Relaxed structures: CoIn6

A uniaxial stress strained CoIn6 along [100]. Positive strain is tensile. The atoms and the rest of the lattice relaxed, so that the only stress is the imposed one.

CoIn6 (P4/mmm), relaxed in r2SCAN:
{"group": "P4/mmm", "cell": {"a": 4.464, "c": 8.115}, "sites": [["Co", "1a", 0, 0, 0], ["In", "1b", 0, 0, 0.5], ["In", "1d", 0.5, 0.5, 0.5], ["In", "4i", 0, 0.5, 0.1841]]}

CoIn6 (P4/mmm), relaxed in PBEsol:
{"group": "P4/mmm", "cell": {"a": 4.44, "c": 8.029}, "sites": [["Co", "1a", 0, 0, 0], ["In", "1b", 0, 0, 0.5], ["In", "1d", 0.5, 0.5, 0.5], ["In", "4i", 0, 0.5, 0.1851]]}

CoIn6 (P4/mmm), relaxed in HSE06:
{"group": "P4/mmm", "cell": {"a": 4.488, "c": 8.03}, "sites": [["Co", "1a", 0, 0, 0], ["In", "1b", 0, 0, 0.5], ["In", "1d", 0.5, 0.5, 0.5], ["In", "4i", 0, 0.5, 0.1846]]}

CoIn6 (P4/mmm), relaxed in HISS:
{"group": "P4/mmm", "cell": {"a": 4.452, "c": 7.998}, "sites": [["Co", "1a", 0, 0, 0], ["In", "1b", 0, 0, 0.5], ["In", "1d", 0.5, 0.5, 0.5], ["In", "4i", 0, 0.5, 0.1844]]}

CoIn6 (P4/mmm), -2% uniaxial strain along [100], relaxed in r2SCAN:
{"group": "Pmmm", "cell": {"a": 4.375, "b": 4.482, "c": 8.189}, "sites": [["Co", "1a", 0, 0, 0], ["In", "1c", 0, 0, 0.5], ["In", "1h", 0.5, 0.5, 0.5], ["In", "2r", 0, 0.5, 0.1825], ["In", "2s", 0.5, 0, 0.1845]]}

CoIn6 (P4/mmm), -2% uniaxial strain along [100], relaxed in PBEsol:
{"group": "Pmmm", "cell": {"a": 4.351, "b": 4.466, "c": 8.091}, "sites": [["Co", "1a", 0, 0, 0], ["In", "1c", 0, 0, 0.5], ["In", "1h", 0.5, 0.5, 0.5], ["In", "2r", 0, 0.5, 0.1836], ["In", "2s", 0.5, 0, 0.186]]}

CoIn6 (P4/mmm), -2% uniaxial strain along [100], relaxed in HSE06:
{"group": "Pmmm", "cell": {"a": 4.397, "b": 4.528, "c": 8.054}, "sites": [["Co", "1a", 0, 0, 0], ["In", "1c", 0, 0, 0.5], ["In", "1h", 0.5, 0.5, 0.5], ["In", "2r", 0, 0.5, 0.1836], ["In", "2s", 0.5, 0, 0.1854]]}

CoIn6 (P4/mmm), -2% uniaxial strain along [100], relaxed in HISS:
{"group": "Pmmm", "cell": {"a": 4.363, "b": 4.496, "c": 8.027}, "sites": [["Co", "1a", 0, 0, 0], ["In", "1c", 0, 0, 0.5], ["In", "1h", 0.5, 0.5, 0.5], ["In", "2r", 0, 0.5, 0.1829], ["In", "2s", 0.5, 0, 0.1848]]}

CoIn6 (P4/mmm), -1% uniaxial strain along [100], relaxed in r2SCAN:
{"group": "Pmmm", "cell": {"a": 4.42, "b": 4.476, "c": 8.141}, "sites": [["Co", "1a", 0, 0, 0], ["In", "1c", 0, 0, 0.5], ["In", "1h", 0.5, 0.5, 0.5], ["In", "2r", 0, 0.5, 0.1834], ["In", "2s", 0.5, 0, 0.1844]]}

CoIn6 (P4/mmm), -1% uniaxial strain along [100], relaxed in PBEsol:
{"group": "Pmmm", "cell": {"a": 4.395, "b": 4.453, "c": 8.054}, "sites": [["Co", "1a", 0, 0, 0], ["In", "1c", 0, 0, 0.5], ["In", "1h", 0.5, 0.5, 0.5], ["In", "2r", 0, 0.5, 0.1845], ["In", "2s", 0.5, 0, 0.1855]]}

CoIn6 (P4/mmm), -1% uniaxial strain along [100], relaxed in HSE06:
{"group": "Pmmm", "cell": {"a": 4.442, "b": 4.507, "c": 8.043}, "sites": [["Co", "1a", 0, 0, 0], ["In", "1c", 0, 0, 0.5], ["In", "1h", 0.5, 0.5, 0.5], ["In", "2r", 0, 0.5, 0.1842], ["In", "2s", 0.5, 0, 0.185]]}

CoIn6 (P4/mmm), -1% uniaxial strain along [100], relaxed in HISS:
{"group": "Pmmm", "cell": {"a": 4.408, "b": 4.472, "c": 8.01}, "sites": [["Co", "1a", 0, 0, 0], ["In", "1c", 0, 0, 0.5], ["In", "1h", 0.5, 0.5, 0.5], ["In", "2r", 0, 0.5, 0.1838], ["In", "2s", 0.5, 0, 0.1847]]}

CoIn6 (P4/mmm), +1% uniaxial strain along [100], relaxed in r2SCAN:
{"group": "Pmmm", "cell": {"a": 4.453, "b": 4.509, "c": 8.085}, "sites": [["Co", "1a", 0, 0, 0], ["In", "1c", 0, 0, 0.5], ["In", "1h", 0.5, 0.5, 0.5], ["In", "2r", 0, 0.5, 0.1837], ["In", "2s", 0.5, 0, 0.1847]]}

CoIn6 (P4/mmm), +1% uniaxial strain along [100], relaxed in PBEsol:
{"group": "Pmmm", "cell": {"a": 4.428, "b": 4.484, "c": 8.004}, "sites": [["Co", "1a", 0, 0, 0], ["In", "1c", 0, 0, 0.5], ["In", "1h", 0.5, 0.5, 0.5], ["In", "2r", 0, 0.5, 0.1848], ["In", "2s", 0.5, 0, 0.1858]]}

CoIn6 (P4/mmm), +1% uniaxial strain along [100], relaxed in HSE06:
{"group": "Pmmm", "cell": {"a": 4.468, "b": 4.532, "c": 8.013}, "sites": [["Co", "1a", 0, 0, 0], ["In", "1c", 0, 0, 0.5], ["In", "1h", 0.5, 0.5, 0.5], ["In", "2r", 0, 0.5, 0.1844], ["In", "2s", 0.5, 0, 0.1852]]}

CoIn6 (P4/mmm), +1% uniaxial strain along [100], relaxed in HISS:
{"group": "Pmmm", "cell": {"a": 4.433, "b": 4.497, "c": 7.978}, "sites": [["Co", "1a", 0, 0, 0], ["In", "1c", 0, 0, 0.5], ["In", "1h", 0.5, 0.5, 0.5], ["In", "2r", 0, 0.5, 0.1841], ["In", "2s", 0.5, 0, 0.1849]]}

CoIn6 (P4/mmm), +2% uniaxial strain along [100], relaxed in r2SCAN:
{"group": "Pmmm", "cell": {"a": 4.439, "b": 4.554, "c": 8.054}, "sites": [["Co", "1a", 0, 0, 0], ["In", "1c", 0, 0, 0.5], ["In", "1h", 0.5, 0.5, 0.5], ["In", "2r", 0, 0.5, 0.1835], ["In", "2s", 0.5, 0, 0.1855]]}

CoIn6 (P4/mmm), +2% uniaxial strain along [100], relaxed in PBEsol:
{"group": "Pmmm", "cell": {"a": 4.416, "b": 4.529, "c": 7.965}, "sites": [["Co", "1a", 0, 0, 0], ["In", "1c", 0, 0, 0.5], ["In", "1h", 0.5, 0.5, 0.5], ["In", "2r", 0, 0.5, 0.1848], ["In", "2s", 0.5, 0, 0.1867]]}

CoIn6 (P4/mmm), +2% uniaxial strain along [100], relaxed in HSE06:
{"group": "Pmmm", "cell": {"a": 4.45, "b": 4.577, "c": 7.986}, "sites": [["Co", "1a", 0, 0, 0], ["In", "1c", 0, 0, 0.5], ["In", "1h", 0.5, 0.5, 0.5], ["In", "2r", 0, 0.5, 0.1845], ["In", "2s", 0.5, 0, 0.1859]]}

CoIn6 (P4/mmm), +2% uniaxial strain along [100], relaxed in HISS:
{"group": "Pmmm", "cell": {"a": 4.414, "b": 4.541, "c": 7.959}, "sites": [["Co", "1a", 0, 0, 0], ["In", "1c", 0, 0, 0.5], ["In", "1h", 0.5, 0.5, 0.5], ["In", "2r", 0, 0.5, 0.1839], ["In", "2s", 0.5, 0, 0.1854]]}

CoIn6 (P4/mmm), +2% uniaxial strain along [100], other dimensions held, relaxed in r2SCAN:
{"group": "Pmmm", "cell": {"a": 4.465, "b": 4.554, "c": 8.114}, "sites": [["Co", "1a", 0, 0, 0], ["In", "1c", 0, 0, 0.5], ["In", "1h", 0.5, 0.5, 0.5], ["In", "2r", 0, 0.5, 0.1829], ["In", "2s", 0.5, 0, 0.1844]]}

CoIn6 (P4/mmm), +2% uniaxial strain along [100], other dimensions held, relaxed in PBEsol:
{"group": "Pmmm", "cell": {"a": 4.44, "b": 4.529, "c": 8.03}, "sites": [["Co", "1a", 0, 0, 0], ["In", "1c", 0, 0, 0.5], ["In", "1h", 0.5, 0.5, 0.5], ["In", "2r", 0, 0.5, 0.1841], ["In", "2s", 0.5, 0, 0.1855]]}

CoIn6 (P4/mmm), +2% uniaxial strain along [100], other dimensions held, relaxed in HSE06:
{"group": "Pmmm", "cell": {"a": 4.487, "b": 4.577, "c": 8.032}, "sites": [["Co", "1a", 0, 0, 0], ["In", "1c", 0, 0, 0.5], ["In", "1h", 0.5, 0.5, 0.5], ["In", "2r", 0, 0.5, 0.1839], ["In", "2s", 0.5, 0, 0.1849]]}

CoIn6 (P4/mmm), +2% uniaxial strain along [100], other dimensions held, relaxed in HISS:
{"group": "Pmmm", "cell": {"a": 4.452, "b": 4.541, "c": 7.998}, "sites": [["Co", "1a", 0, 0, 0], ["In", "1c", 0, 0, 0.5], ["In", "1h", 0.5, 0.5, 0.5], ["In", "2r", 0, 0.5, 0.1835], ["In", "2s", 0.5, 0, 0.1846]]}
